Relaxed structures: V3Fe2

Films of V3Fe2 were cut with (110) or (101) faces. Each has the bulk's composition, and bare surfaces. Indices refer to the conventional cell of the ordered crystal (P4/mmm). On the cubic axes of the simpler crystal in which V and Fe aren't told apart, (110) is of the type {110} and (101) is of the type {510}. The in-plane lattice was held at the bulk's, and all atoms relaxed.

V3Fe2 (P4/mmm), spin-polarized, relaxed in r2SCAN (doubtful):
{"group": "P4/mmm", "cell": {"a": 2.941, "c": 14.741}, "sites": [["Fe", "2h", 0.5, 0.5, 0.1006], ["Fe", "2h", 0.5, 0.5, 0.2995], ["V", "1a", 0, 0, 0], ["V", "1d", 0.5, 0.5, 0.5], ["V", "2g", 0, 0, 0.1995], ["V", "2g", 0, 0, 0.3981]]}

The (110) surface of V3Fe2 (P4/mmm), 8.1 Å film, spin-polarized, relaxed in r2SCAN (doubtful):
40
Lattice="14.7436 0 0 0 4.16 0 0 0 19.0793" pbc="T T F"
V 7.372 0 6.369
V 0 2.08 6.431
V 2.914 2.08 6.436
V 5.809 2.08 6.397
V 8.935 2.08 6.397
V 11.829 2.08 6.436
Fe 1.476 0 6.542
Fe 4.417 0 6.533
Fe 10.327 0 6.533
Fe 13.267 0 6.542
V 0 0 8.505
V 2.95 0 8.508
V 5.885 0 8.482
V 8.859 0 8.482
V 11.794 0 8.508
Fe 1.496 2.08 8.493
Fe 4.433 2.08 8.497
V 7.372 2.08 8.471
Fe 10.311 2.08 8.497
Fe 13.248 2.08 8.493
Fe 1.496 0 10.587
Fe 4.433 0 10.583
V 7.372 0 10.608
Fe 10.311 0 10.583
Fe 13.248 0 10.587
V 0 2.08 10.574
V 2.95 2.08 10.571
V 5.885 2.08 10.598
V 8.859 2.08 10.598
V 11.794 2.08 10.571
Fe 1.476 2.08 12.537
Fe 4.417 2.08 12.546
Fe 10.327 2.08 12.546
Fe 13.267 2.08 12.537
V 0 0 12.649
V 2.914 0 12.643
V 11.829 0 12.643
V 5.809 0 12.682
V 8.935 0 12.682
V 7.372 2.08 12.71

The (101) surface of V3Fe2 (P4/mmm), 11.2 Å film, spin-polarized, relaxed in r2SCAN (doubtful):
40
Lattice="15.0342 0 0 0 2.9416 0 0 0 23.6814" pbc="T T F"
V 9.117 0 6.447
Fe 1.077 1.471 6.506
V 11.654 0 6.843
Fe 4.021 1.471 7.059
V 6.984 1.471 7.368
V 14.356 0 7.54
V 2.264 0 8.066
Fe 9.844 1.471 8.174
V 5.175 0 8.595
Fe 12.676 1.471 8.761
V 8.111 0 9.208
Fe 0.525 1.471 9.27
V 10.99 0 9.84
Fe 3.453 1.471 9.857
V 13.842 0 10.421
V 6.35 1.471 10.36
V 1.711 0 10.954
Fe 9.212 1.471 10.967
V 4.584 0 11.553
Fe 12.093 1.471 11.575
V 7.512 0 12.128
Fe 0.002 1.471 12.107
V 10.385 0 12.727
Fe 2.884 1.471 12.715
V 13.287 0 13.26
V 5.745 1.471 13.321
V 1.105 0 13.842
Fe 8.643 1.471 13.824
Fe 11.571 1.471 14.412
V 3.985 0 14.473
Fe 14.453 1.471 14.921
V 6.921 0 15.086
Fe 2.252 1.471 15.507
V 9.832 0 15.616
V 12.774 0 16.141
V 5.111 1.471 16.313
Fe 8.074 1.471 16.623
V 0.442 0 16.838
V 2.978 0 17.235
Fe 11.018 1.471 17.175

The (101) surface of V3Fe2 (P4/mmm), 11.2 Å film, spin-polarized, relaxed in PBEsol (doubtful):
40
Lattice="14.4932 0 0 0 2.8659 0 0 0 23.6814" pbc="T T F"
V 8.857 0 6.684
Fe 0.856 1.433 6.842
V 11.09 0 7.113
Fe 3.74 1.433 7.287
V 6.798 1.433 7.525
V 13.753 0 7.588
V 2.161 0 8.094
Fe 9.542 1.433 8.412
V 4.989 0 8.661
Fe 12.189 1.433 8.864
V 7.807 0 9.341
Fe 0.449 1.433 9.334
Fe 3.245 1.433 9.867
V 10.606 0 9.992
V 13.354 0 10.429
V 6.115 1.433 10.4
V 1.633 0 10.905
Fe 8.958 1.433 11.076
V 4.412 0 11.514
Fe 11.696 1.433 11.622
Fe 14.458 1.433 12.06
V 7.249 0 12.167
Fe 2.702 1.433 12.606
V 10.027 0 12.777
V 12.8 0 13.253
V 5.545 1.433 13.281
V 1.054 0 13.689
Fe 8.415 1.433 13.815
V 3.853 0 14.34
Fe 11.212 1.433 14.347
Fe 13.964 1.433 14.818
V 6.671 0 15.02
Fe 2.119 1.433 15.269
V 9.499 0 15.588
V 12.4 0 16.093
V 4.862 1.433 16.157
Fe 7.921 1.433 16.395
V 0.57 0 16.569
Fe 10.804 1.433 16.839
V 2.803 0 16.997
